Orthorhombic Zr2TaRu6Zn3 from first principles

This crystal was derived from TaRu2In (P4/mmm) by replacing 66.7% of the Ta by Zr in an ordered pattern, then replacing In by Zn.

r2SCAN: meta-GGA DFT (our DFT code), gave the structure
HSE06: hybrid DFT (our DFT code), relaxed for itself
PBEsol: plane-wave DFT (our DFT code), relaxed for itself

Computing times, on virtual CPUs of a shared AMD EPYC server
Method | k-points | One run
r2SCAN (our DFT code) | 7×5×7 | 1.8 min on 1 CPU
PBEsol (our DFT code) | 7×5×7 | 59 s on 1 CPU
mBEEF (VASP) | 7×5×7 | not given
r2SCAN+SOC (our DFT code) | 7×5×7 | 73 s on 4 CPUs
HSE06 (our DFT code) | 7×5×7 | 72 s on 8 CPUs
HSE12s (our DFT code) | 7×5×7 | 1.9 min on 8 CPUs
One run is the wall time to compute the 12-atom cell from scratch, at fixed geometry with those k-points, plus any analysis of its bands, orbitals and charges, which differs between methods.

HSE06 tends to make a metal's bands too wide and its moments too large, so a GGA is often nearer to measurement. The density of states is a broadened average over interpolated bands, and can be 20% or more from the value at the Fermi level itself.

The crystal is orthorhombic (Cmmm). Its primitive cell in extended XYZ format, in Å:
12
Lattice="-3.1807 -3.1807 0 0 0 -5.94 6.3687 -3.188 0" pbc="T T T"
Ru 0.037 -0.037 -4.358
Ru 3.149 -3.149 -4.358
Ru 0.002 -3.183 -4.388
Ru 0.037 -0.037 -1.582
Ru 3.149 -3.149 -1.582
Ru 0.002 -3.183 -1.552
Zn 4.77 -4.77 -2.97
Zn 1.604 -4.784 -2.97
Zn 1.593 -1.593 -2.97
Zr -1.586 -1.595 0
Zr 1.591 -4.771 0
Ta 1.593 -1.593 0

Formation energy (eV/atom): r2SCAN gives −0.355, HSE06 gives −0.455, PBEsol gives −0.285
Volume per atom (Å³): r2SCAN gives 15.05, HSE06 gives 14.99, PBEsol gives 14.78
Bulk modulus (GPa): PBEsol gives 215
Density of states within 0.4 eV of E_F (states/eV per atom): r2SCAN gives 0.77, HSE06 gives 0.48, PBEsol gives 0.84
Shear modulus (GPa): PBEsol gives 88
Debye temperature from elasticity (K): PBEsol gives 387

It has no band gap in r2SCAN, and the states at the Fermi level are mainly Ru d. It has none in HSE06 or HSE12s either.

At 0 K, r2SCAN finds no imaginary vibration at the zone centre.